Relaxed structures: Cu2ZnSnS4

In Cu2ZnSnS4, one Sn atom in 4 was replaced by Ga, In or Sb. All runs used one cell of 32 atoms, in which the atoms and the lattice relaxed.

In substituting for Sn in Cu2ZnSnS4 (I-42m), 1 in 4, relaxed in PBEsol (GPAW):
{"group": "I-4m2", "cell": {"a": 7.594, "c": 21.612}, "sites": [["Cu", "16j", 0.2483, 0.2501, 0.1247], ["In", "2b", 0, 0, 0.5], ["S", "8i", 0, 0.2386, 0.184], ["S", "8i", 0, 0.2426, 0.6819], ["S", "8i", 0, 0.2597, 0.9332], ["S", "8i", 0, 0.2608, 0.4324], ["Sn", "2a", 0, 0, 0], ["Sn", "2c", 0, 0.5, 0.25], ["Sn", "2d", 0, 0.5, 0.75], ["Zn", "4e", 0, 0, 0.2518], ["Zn", "4f", 0, 0.5, 0.0022]]}

Sb substituting for Sn in Cu2ZnSnS4 (I-42m), 1 in 4, relaxed in PBEsol (GPAW):
{"group": "I-4m2", "cell": {"a": 7.635, "c": 21.549}, "sites": [["Cu", "16j", 0.2487, 0.2501, 0.1252], ["S", "8i", 0, 0.2393, 0.1841], ["S", "8i", 0, 0.2424, 0.6824], ["S", "8i", 0, 0.2584, 0.9328], ["S", "8i", 0, 0.2687, 0.4307], ["Sb", "2b", 0, 0, 0.5], ["Sn", "2a", 0, 0, 0], ["Sn", "2c", 0, 0.5, 0.25], ["Sn", "2d", 0, 0.5, 0.75], ["Zn", "4e", 0, 0, 0.2514], ["Zn", "4f", 0, 0.5, 0.5005]]}
